Computed properties of TeAsBr (P21/m)

This crystal was modelled from TeAsI (C2/m) by replacing I by Br, then relaxing it anew from a structure of space group P21/m.

VASP relaxed the cell in HSE06+D3, with PBE PAW potentials (As, Br, Te_GW), a 370 eV cutoff, Gaussian smearing of 0.02 eV, 25% exact exchange screened at 0.2 1/Å, and energies, forces and stresses corrected to twice the k-points along each axis by r2SCAN's change. A copy was also relaxed with r2SCAN+D3(BJ) (VASP).

Computing times, on virtual CPUs of a shared Intel Xeon server
Method | k-points | One run
HSE06+D3 (VASP) | 2×3×2 | 2.3 min on 1 CPU
r2SCAN+D3(BJ) (VASP) | 4×7×4 | 2.2 min on 1 CPU
RPA@r2SCAN (VASP) | n/a | 76 min on 16 CPUs
One run is the wall time to compute the 6-atom cell from scratch, at fixed geometry with those k-points, plus any analysis of its bands, orbitals and charges, which differs between methods. Semilocal runs correct the energies, forces and stresses of HSE06+D3 (VASP) for a coarse k-mesh, and a single run's time leaves them out. The RPA's time for a cell covers about twenty starts of its program, on the primitive cell and several k-meshes, which count as one run.

The cell's proportions changed by 22% as it relaxed. Spin-orbit coupling is left out of the properties listed below, though the crystal holds Te. The formation energy's elemental references include the Br2 molecule. HSE06+D3 (VASP): In tests on layered crystals, this functional mostly had a layer's own lattice within 1%, but put the layers 2 to 3% too far apart. The HSE06+D3 k-mesh is coarse, which can put its gap about 0.1 eV off.

The crystal is monoclinic (P21/m). Its primitive cell in JSON:
{"lattice_angstrom": [[6.814, 0.0, 0.4198], [0.0, 3.9268, 0.0], [-0.6636, 0.0, 6.6248]], "species": ["As", "As", "Te", "Te", "Br", "Br"], "fractional": [[0.2364, 0.75, 0.9981], [0.7636, 0.25, 0.0019], [0.9083, 0.75, 0.7598], [0.0917, 0.25, 0.2402], [0.6024, 0.75, 0.2642], [0.3976, 0.25, 0.7358]]}

Method | Band gap (eV) | Formation energy (eV/atom) | Volume per atom (Å³) | Bulk modulus (GPa)
HSE06+D3 | 1.07 | n/a | 29.73 | 17
r2SCAN+D3(BJ) | 0.79 | −0.318 | 29.45 | 23

In HSE06+D3 the gap is indirect; the conduction edge is mainly As p and Br p. Local-orbital vdW-DF-cx in the program SIESTA disagrees on the formation energy, giving −0.455 eV/atom.

At 0 K, rev-vdW-DF2 in the program VASP finds no imaginary vibration at the zone centre. In HSE06+D3 another structure, of space group P3m1, lies 26 meV/atom lower. The RPA's numerical error is about 5 meV per atom in a crystal with a clear gap and 15 in one without, or at times three times that, so it doesn't resolve smaller differences. In RPA@r2SCAN (VASP), at the HSE06+D3 geometry, this crystal's formation energy from the elements is −0.254 eV/atom, and another structure, of space group P3m1, lies 24 meV/atom lower.